Monoclinic Mo3VS7Se from first principles

The starting structure is that of MoS2 (P6_3/mmc), with 1/4 of the Mo replaced by V and 1/8 of the S replaced by Se in one ordered arrangement.

Structure relaxed by PBE+D3(BJ) in a DFT program.

Computing times, on virtual CPUs of a shared Intel Xeon (Granite Rapids) server
Method | k-points | One run
PBE+D3(BJ) | 9×6×9 | 3.1 min on 4 CPUs
One run is the wall time to compute the 12-atom cell from scratch, at fixed geometry with those k-points, plus any analysis of its bands, orbitals and charges, which differs between methods.

The density of states is a broadened average over interpolated bands, and can be 20% or more from the value at the Fermi level itself. The orbitals' densities at the program's own Fermi level add up to more than the PBE+D3(BJ) density of states. Two such values in three are over 10% too low, and some by half. The formation energy's elemental references include the S8 molecule. The k-mesh alone can make changes of about 3% in the density of states, so its trend here is hardly resolved.

data_Mo3VS7Se
_symmetry_space_group_name_H-M 'Cm'
_symmetry_Int_Tables_number 8
_cell_length_a 24.596
_cell_length_b 3.164
_cell_length_c 5.48
_cell_angle_alpha 90
_cell_angle_beta 102.81
_cell_angle_gamma 90
loop_
_atom_site_label
_atom_site_fract_x
_atom_site_fract_y
_atom_site_fract_z
S1 0.8113 0 0.1443
S2 0.9412 0 0.2738
S3 0.0617 0 0.7366
S4 0.311 0 0.6437
S5 0.6864 0 0.347
S6 0.4412 0 0.7729
S7 0.5584 0 0.2204
V1 0.6222 0 0.9604
Se1 0.1917 0 0.8651
Mo1 0.3762 0 0.0419
Mo2 0.1224 0 0.4518
Mo3 0.8762 0 0.5422

Property | PBE+D3(BJ)
Formation energy (eV/atom) | −0.964
Volume per atom (Å³) | 17.33
Density of states within 0.4 eV of E_F (states/eV per atom) | 0.26

It has no band gap in PBE+D3(BJ), and the states at the Fermi level are mainly V d and Mo d. The tight-binding model GFN1-xTB disagrees on the density of states within 0.4 eV of E_F, giving 0.41 states/eV per atom.